Hexagonal YBiIn2O6 from first principles

YBiIn2O6 was built from YInO3 (P63/mmc) by making a 2 + 2 superlattice of Y and Bi (0001) planes (on the ordered crystal's own axes).

How was it computed?
VASP relaxed the cell in r2SCAN, with PBE PAW potentials (O, Y_sv, In_d, Bi_d), a 520 eV cutoff, Gaussian smearing of 0.02 eV. That geometry also served for G0W0@PBEsol (VASP).

Computing times, on virtual CPUs of a shared Intel Xeon server
Method | k-points | One run
r2SCAN (VASP) | 7×7×1 | not given
r2SCAN (GPAW) | 7×7×1 | 19 min on 8 CPUs
mBJ (VASP) | 7×7×1 | not given
HSE03 (VASP) | 4×4×1 | not given
HSE06 (VASP) | 4×4×1 | not given
G0W0@PBEsol (VASP) | 4×4×1 | not given
evGW0@PBEsol (VASP) | 4×4×1 | not given
One run is the wall time to compute the 20-atom cell from scratch, at fixed geometry with those k-points, plus any analysis of its bands, orbitals and charges, which differs between methods.

A machine-learned potential finds that this structure, once disturbed, distorts and gains at least 17 meV per atom. The G0W0@PBEsol k-mesh misses a band edge, which was reached by a step of 0.21 eV along the r2SCAN bands. Spin-orbit coupling is left out of the properties listed below, though the crystal holds Bi.

Where are the atoms?
Hexagonal, P-6m2 (No. 187), with a = 3.676 Å, c = 25.169 Å
O 1a (0, 0, 0), 1b (0, 0, 1/2), 2g (0, 0, 0.2587), 2h (1/3, 2/3, 0.0844), 2h (1/3, 2/3, 0.4164), 2i (2/3, 1/3, 0.3408), 2i (2/3, 1/3, 0.1728)
Bi 2g (0, 0, 0.1286)
Y 2g (0, 0, 0.3785)
In 1c (1/3, 2/3, 0), 1d (1/3, 2/3, 1/2), 2i (2/3, 1/3, 0.2573)

What is known of its stability?
At 0 K, the machine-learned potential MACE-MPA-0 finds it unstable, with imaginary vibration in a supercell of 80 atoms (down to 119i cm⁻¹).

What does the calculation predict?
Band gap (eV): r2SCAN gives 1.54, G0W0@PBEsol gives 2.00
Formation energy (eV/atom): r2SCAN gives −2.193
Volume per atom (Å³): r2SCAN gives 14.73
Harmonic-mean electron mass (m_e): r2SCAN gives 0.501

In r2SCAN the gap is indirect; the valence edge is mainly O p and Bi s; the conduction edge is mainly Bi p and O p. The self-consistent evGW0@PBEsol in the program VASP gives a band gap of 2.06 eV. mBJ in the program VASP disagrees on the harmonic-mean electron mass, giving 0.694 m_e. TASK in the program GPAW has no result, as it didn't converge within the allowed steps.